Relaxed structures: CoNi2Al3

Films of CoNi2Al3 with (10-10) faces were cut to different thicknesses. Each has the bulk's composition, and bare surfaces. Indices refer to the conventional cell of the ordered crystal (P-3m1). On the cubic axes of the simpler crystal in which Co and Ni aren't told apart, (10-10) is of the type {211}. The in-plane lattice was held at the bulk's, and all atoms relaxed.

The (10-10) surface of CoNi2Al3 (P-3m1), 17.5 Å film, relaxed in PBEsol:
30
Lattice="4.032 0 0 0 4.9399 0 0 0 29.2951" pbc="T T F"
Al 0 4.072 6.538
Ni 0 1.536 6.703
Al 2.016 2.446 7.517
Co 2.016 4.917 7.648
Ni 0 3.25 8.846
Al 0 0.762 8.873
Ni 2.016 1.64 9.971
Al 2.016 4.111 9.964
Al 0 2.446 11.166
Co 0 4.91 11.159
Al 2.016 0.805 12.31
Ni 2.016 3.302 12.309
Ni 0 1.61 13.482
Al 0 4.11 13.487
Co 2.016 0 14.648
Al 2.016 2.47 14.648
Al 0 0.83 15.808
Ni 0 3.33 15.813
Ni 2.016 1.638 16.986
Al 2.016 4.135 16.985
Co 0 0.03 18.137
Al 0 2.494 18.129
Al 2.016 0.828 19.331
Ni 2.016 3.3 19.324
Ni 0 1.689 20.449
Al 0 4.178 20.422
Co 2.016 0.023 21.647
Al 2.016 2.494 21.778
Ni 0 3.404 22.592
Al 0 0.868 22.757
